Tetragonal Fe6SnGeC2 from first principles

This crystal was built from Mn6SnGeC2 (P4/mmm; itself made from Mn3SnC by substitution) by replacing Mn by Fe.

We optimised the atoms and lattice with plane-wave PBEsol in VASP, keeping the symmetry. We then ran PBE (GPAW) on the result. For comparison we relaxed it with the machine-learned potential PET-OMat-S.

Computing times, on virtual CPUs of a shared server
Method | k-points | One run
PBEsol (VASP) | 9×9×5 | not given
PBE (GPAW) | 9×9×5 | 3.4 min on 4 CPUs
PET-OMat-S | n/a | under 1 s on 1 CPU
One run is the wall time to compute the 10-atom cell from scratch, at fixed geometry with those k-points, plus any analysis of its bands, orbitals and charges, which differs between methods.

The density of states is a broadened average over interpolated bands, and can be 20% or more from the value at the Fermi level itself. The properties listed below are for a state with no moment on Fe. The formation energy's elemental references include diamond-cubic C.

The crystal is tetragonal (P4/mmm). Its primitive cell in extended XYZ format, in Å:
10
Lattice="-3.7384 0 0 0 -3.7384 0 0 0 7.4839" pbc="T T T"
C -1.869 -1.869 5.616
C -1.869 -1.869 1.868
Fe 0 -1.869 5.711
Fe -1.869 0 5.711
Fe -1.869 -1.869 0
Fe 0 -1.869 1.773
Fe -1.869 0 1.773
Fe -1.869 -1.869 3.742
Ge 0 0 0
Sn 0 0 3.742

Method | Formation energy (eV/atom) | Volume per atom (Å³) | Bulk modulus (GPa) | Density of states at E_F (states/eV per atom)
PBEsol | −0.081 | 10.46 | n/a | 0.87
PET-OMat-S | 0.002 | 10.77 | 201 | n/a
PBE | n/a | n/a | n/a | 0.80

It has no band gap in PBEsol, and the states at the Fermi level are mainly Fe d.

At 0 K, PET-OMat-S finds no imaginary vibration in a supercell of 40 atoms.